Relaxed structures: PdPtSn

In PdPtSn, a fraction x of the Pd atoms was replaced by Ni. Every composition used one cell of 12 atoms with 4 of these sites, and the atoms and the lattice relaxed.

PdPtSn (P21/m), relaxed in r2SCAN (VASP):
{"group": "P2_1/m", "cell": {"a": 4.076, "b": 3.907, "c": 6.69, "beta": 98.68}, "sites": [["Pd", "2e", 0.1644, 0.75, 0.1504], ["Pt", "2e", 0.2489, 0.25, 0.4957], ["Sn", "2e", 0.3213, 0.75, 0.7805]]}

PdPtSn (P21/m), relaxed in PBEsol (VASP):
{"group": "P2_1/m", "cell": {"a": 4.044, "b": 3.876, "c": 6.624, "beta": 99.52}, "sites": [["Pd", "2e", 0.1552, 0.75, 0.1528], ["Pt", "2e", 0.2485, 0.25, 0.4959], ["Sn", "2e", 0.3308, 0.75, 0.7854]]}
